Relaxed structures: HfTiW2Si2

In HfTiW2Si2, every Ti atom was replaced by Ge, Zr or Nb. Each began in the structure of HfTiW2Si2, and the atoms and the lattice relaxed within its symmetry.

HfTiW2Si2 (Amm2), unstable to distortion according to a learned potential, relaxed in PBEsol:
{"group": "Amm2", "cell": {"a": 3.355, "b": 4.498, "c": 12.309}, "sites": [["Hf", "2a", 0, 0, 0.09], ["Si", "2a", 0, 0, 0.7488], ["Si", "2b", 0.5, 0, 0.2566], ["Ti", "2b", 0.5, 0, 0.9046], ["W", "2a", 0, 0, 0.4066], ["W", "2b", 0.5, 0, 0.5933]]}

HfTiW2Si2 (Amm2), unstable to distortion according to a learned potential, relaxed in HISS:
{"group": "Amm2", "cell": {"a": 3.384, "b": 4.497, "c": 12.239}, "sites": [["Hf", "2a", 0, 0, 0.0907], ["Si", "2a", 0, 0, 0.7487], ["Si", "2b", 0.5, 0, 0.2568], ["Ti", "2b", 0.5, 0, 0.9033], ["W", "2a", 0, 0, 0.4052], ["W", "2b", 0.5, 0, 0.5952]]}

HfTiW2Si2 (Amm2), unstable to distortion according to a learned potential, relaxed in HSE06:
{"group": "Amm2", "cell": {"a": 3.38, "b": 4.52, "c": 12.313}, "sites": [["Hf", "2a", 0, 0, 0.0905], ["Si", "2a", 0, 0, 0.7484], ["Si", "2b", 0.5, 0, 0.2572], ["Ti", "2b", 0.5, 0, 0.9037], ["W", "2a", 0, 0, 0.4059], ["W", "2b", 0.5, 0, 0.5943]]}

HfGeW2Si2 (Amm2), unstable to distortion according to a learned potential, relaxed in PBEsol:
{"group": "Amm2", "cell": {"a": 3.512, "b": 4.241, "c": 12.293}, "sites": [["Ge", "2b", 0.5, 0, 0.9253], ["Hf", "2a", 0, 0, 0.0923], ["Si", "2a", 0, 0, 0.7537], ["Si", "2b", 0.5, 0, 0.2477], ["W", "2a", 0, 0, 0.3897], ["W", "2b", 0.5, 0, 0.5914]]}

HfGeW2Si2 (Amm2), unstable to distortion according to a learned potential, relaxed in HSE06:
{"group": "Amm2", "cell": {"a": 3.56, "b": 4.225, "c": 12.298}, "sites": [["Ge", "2b", 0.5, 0, 0.9264], ["Hf", "2a", 0, 0, 0.0939], ["Si", "2a", 0, 0, 0.7547], ["Si", "2b", 0.5, 0, 0.247], ["W", "2a", 0, 0, 0.3856], ["W", "2b", 0.5, 0, 0.5923]]}

HfZrW2Si2 (Amm2), unstable to distortion according to a learned potential, relaxed in PBEsol:
{"group": "Amm2", "cell": {"a": 3.409, "b": 4.648, "c": 12.504}, "sites": [["Hf", "2a", 0, 0, 0.0951], ["Si", "2a", 0, 0, 0.7404], ["Si", "2b", 0.5, 0, 0.2589], ["W", "2a", 0, 0, 0.4085], ["W", "2b", 0.5, 0, 0.593], ["Zr", "2b", 0.5, 0, 0.9041]]}

HfZrW2Si2 (Amm2), unstable to distortion according to a learned potential, relaxed in HSE06:
{"group": "Amm2", "cell": {"a": 3.439, "b": 4.676, "c": 12.5}, "sites": [["Hf", "2a", 0, 0, 0.0957], ["Si", "2a", 0, 0, 0.7399], ["Si", "2b", 0.5, 0, 0.2598], ["W", "2a", 0, 0, 0.4073], ["W", "2b", 0.5, 0, 0.5939], ["Zr", "2b", 0.5, 0, 0.9034]]}

HfNbW2Si2 (Amm2), unstable to distortion according to a learned potential, relaxed in PBEsol:
{"group": "Amm2", "cell": {"a": 3.343, "b": 4.568, "c": 12.427}, "sites": [["Hf", "2a", 0, 0, 0.0906], ["Nb", "2b", 0.5, 0, 0.904], ["Si", "2a", 0, 0, 0.7463], ["Si", "2b", 0.5, 0, 0.2564], ["W", "2a", 0, 0, 0.4092], ["W", "2b", 0.5, 0, 0.5935]]}

HfNbW2Si2 (Amm2), unstable to distortion according to a learned potential, relaxed in HISS:
{"group": "Amm2", "cell": {"a": 3.357, "b": 4.584, "c": 12.373}, "sites": [["Hf", "2a", 0, 0, 0.0908], ["Nb", "2b", 0.5, 0, 0.9022], ["Si", "2a", 0, 0, 0.7464], ["Si", "2b", 0.5, 0, 0.2568], ["W", "2a", 0, 0, 0.4086], ["W", "2b", 0.5, 0, 0.5951]]}

HfNbW2Si2 (Amm2), unstable to distortion according to a learned potential, relaxed in HSE06:
{"group": "Amm2", "cell": {"a": 3.356, "b": 4.601, "c": 12.438}, "sites": [["Hf", "2a", 0, 0, 0.0906], ["Nb", "2b", 0.5, 0, 0.9026], ["Si", "2a", 0, 0, 0.7461], ["Si", "2b", 0.5, 0, 0.2571], ["W", "2a", 0, 0, 0.4091], ["W", "2b", 0.5, 0, 0.5945]]}

HfZrW2Si2 (Amm2), held on the lattice of HfTiW2Si2, relaxed in r2SCAN:
{"group": "Amm2", "cell": {"a": 3.391, "b": 4.515, "c": 12.314}, "sites": [["Hf", "2a", 0, 0, 0.0945], ["Si", "2a", 0, 0, 0.7429], ["Si", "2b", 0.5, 0, 0.2562], ["W", "2a", 0, 0, 0.4058], ["W", "2b", 0.5, 0, 0.5958], ["Zr", "2b", 0.5, 0, 0.9048]]}

HfZrW2Si2 (Amm2), held on the lattice of HfTiW2Si2, relaxed in PBEsol:
{"group": "Amm2", "cell": {"a": 3.355, "b": 4.498, "c": 12.309}, "sites": [["Hf", "2a", 0, 0, 0.0939], ["Si", "2a", 0, 0, 0.743], ["Si", "2b", 0.5, 0, 0.2562], ["W", "2a", 0, 0, 0.4071], ["W", "2b", 0.5, 0, 0.5946], ["Zr", "2b", 0.5, 0, 0.9052]]}

HfZrW2Si2 (Amm2), held on the lattice of HfTiW2Si2, relaxed in HSE06:
{"group": "Amm2", "cell": {"a": 3.38, "b": 4.519, "c": 12.312}, "sites": [["Hf", "2a", 0, 0, 0.0945], ["Si", "2a", 0, 0, 0.7427], ["Si", "2b", 0.5, 0, 0.2568], ["W", "2a", 0, 0, 0.4059], ["W", "2b", 0.5, 0, 0.5955], ["Zr", "2b", 0.5, 0, 0.9046]]}
